Computed properties of Hf4PtS8Se2 (Cm)

The starting structure is that of HfS2 (P-3m1), with 1/5 of the S replaced by Se and 1/5 of the Hf replaced by Pt in one ordered arrangement.

Our DFT code relaxed the cell in PBE+D3(BJ), with our DFT code's soft PAW datasets, plane waves to 420 eV, Gaussian smearing of 0.02 eV. That geometry also served for the hybrid HSE06@PBE (GPAW). A copy was also relaxed with the machine-learned potential PET-MAD-S 1.6+D3(BJ).

Computing times, on virtual CPUs of a shared Intel Xeon (Granite Rapids) server
Method | k-points | One run
PBE+D3(BJ) (our DFT code) | 7×3×7 | 2.5 min on 4 CPUs
r2SCAN+D3(BJ)-ATM (our DFT code) | 7×3×7 | 4 min on 2 CPUs
HSE06@PBE (GPAW) | 4×2×4 | not given
PET-MAD-S 1.6+D3(BJ) | n/a | under 1 s on 1 CPU
One run is the wall time to compute the 15-atom cell from scratch, at fixed geometry with those k-points, plus any analysis of its bands, orbitals and charges, which differs between methods.

Spin-orbit coupling is left out of the properties listed below, though the crystal holds Pt. The formation energy's elemental references include the S8 molecule.

Method | Band gap (eV) | Formation energy (eV/atom) | Volume per atom (Å³) | Bulk modulus (GPa)
PBE+D3(BJ) | 0.71 | −1.338 | 21.58 | n/a
HSE06@PBE | 1.45 | n/a | n/a | n/a
PET-MAD-S 1.6+D3(BJ) | n/a | −1.516 | 22.36 | 34

In PBE+D3(BJ) the gap is indirect; the valence edge is mainly Se p and S p; the conduction edge is mainly Hf d, S p and Pt d.

At 0 K, PET-MAD-S 1.6+D3(BJ) finds no imaginary vibration in a supercell of 30 atoms.

The crystal is monoclinic, Cm (No. 8), with a = 21.298 Å, b = 3.619 Å, c = 8.669 Å, β = 104.4°. Its sites are S 2a (0.3772, 0, 0.491), 2a (0.0146, 0, 0.724), 2a (0.9818, 0, 0.289), 2a (0.6161, 0, 0.510), 2a (0.2236, 0, 0.311), 2a (0.1862, 0, 0.867), 2a (0.8108, 0, 0.126), 2a (0.7871, 0, 0.669); Se 2a (0.5946, 0, 0.096), 2a (0.4094, 0, 0.915); Hf 2a (0.0006, 0, 0.012), 2a (0.6003, 0, 0.789), 2a (0.2025, 0, 0.587), 2a (0.3949, 0, 0.216); Pt 2a (0.8003, 0, 0.399).